Crystal record: Sm4FeCd (F-43m)

The starting structure is that of Dy4RhIn (F-43m), with Dy replaced by Sm, Rh replaced by Fe, and In replaced by Cd.

VASP relaxed the atoms and the lattice in PBE, with PBE PAW potentials (Fe_pv, Cd, Sm_3), a 520 eV cutoff, Gaussian smearing of 0.1 eV and 4×4×4 k-points along the computed cell's own vectors. The spins are collinear and spin–orbit coupling is left out, so no moment has an orbital part. An atom's moment is the part within a sphere round it, so the atoms' moments needn't add up to the cell's. In a test, a search of spin orders like the one below ended with antiparallel spins for three in four known antiferromagnets, and with parallel ones for seven in eight ferromagnets.

Computing times, on virtual CPUs of a shared server
Method | k-points | Work | Runs | Total CPU time
PBE (VASP) | 4×4×4 | 1 cell of 24 atoms, relaxed | 4 | 9.5 h
A total includes any relaxation, mostly from another method's geometry, and further runs for band edges, spin states, other properties or references, whose cells and meshes can differ.

The 4f electrons of Sm are frozen in the core, as in Sm³⁺, so no computed moment includes theirs. By Hund's rules the free ion has 0.71 μB, from spin and orbit together, and a crystal's field can lower that. The PBE formation energy is against the pure elements, each relaxed by the same method, and has no fitted corrections. In a test on known compounds, such values lay typically 0.05 eV per atom from measured enthalpies, and over 0.18 in one case of ten. It doesn't show whether the crystal is stable against other compounds.

The crystal is cubic (F-43m). Its 24-atom cell in JSON:
{"lattice_angstrom": [[0.0, 6.8432, 6.8432], [6.8432, 0.0, 6.8432], [6.8432, 6.8432, 0.0]], "species": ["Fe", "Fe", "Fe", "Fe", "Cd", "Cd", "Cd", "Cd", "Sm", "Sm", "Sm", "Sm", "Sm", "Sm", "Sm", "Sm", "Sm", "Sm", "Sm", "Sm", "Sm", "Sm", "Sm", "Sm"], "fractional": [[0.9101, 0.3633, 0.3633], [0.3633, 0.3633, 0.3633], [0.3633, 0.9101, 0.3633], [0.3633, 0.3633, 0.9101], [0.9206, 0.2382, 0.9206], [0.9206, 0.9206, 0.9206], [0.9206, 0.9206, 0.2382], [0.2382, 0.9206, 0.9206], [0.6893, 0.3107, 0.3107], [0.3107, 0.3107, 0.6893], [0.6893, 0.3107, 0.6893], [0.5602, 0.5602, 0.9398], [0.1549, 0.5353, 0.1549], [0.9398, 0.5602, 0.9398], [0.5353, 0.1549, 0.1549], [0.6893, 0.6893, 0.3107], [0.9398, 0.5602, 0.5602], [0.9398, 0.9398, 0.5602], [0.5602, 0.9398, 0.9398], [0.5602, 0.9398, 0.5602], [0.1549, 0.1549, 0.5353], [0.3107, 0.6893, 0.6893], [0.3107, 0.6893, 0.3107], [0.1549, 0.1549, 0.1549]]}

Spin moments in μB, without the 4f electrons of Sm, in the same order of atoms:
PBE: 0.34 0.34 0.34 0.34 0.00 0.00 0.00 0.00 −0.03 −0.03 −0.03 −0.01 −0.05 −0.01 −0.05 −0.03 −0.01 −0.01 −0.01 −0.01 −0.05 −0.03 −0.03 −0.05

Property | Method and value
Net spin moment of the 24-atom cell, without the 4f electrons of Sm | PBE gives 0.59 μB
Formation energy | PBE gives −0.101 eV/atom
Volume | PBE gives 26.70 Å³ per atom

In PBE the state given has parallel spins, and no gap or one of under 0.1 eV. Its spins started with sizes of 3 μB on Fe. The crystal was first relaxed from a start with parallel spins, and two other patterns of signs were then tried at that geometry. The first state is the one given. The nearest other had parallel spins, with a net moment of 0.23 μB for this cell, and lay within 1 meV per atom of Fe of it, above or below. So small a difference leaves the true order open. The relaxation kept the symmetry of the atoms and their starting spins. Any distortions of under 0.02 Å were then averaged out.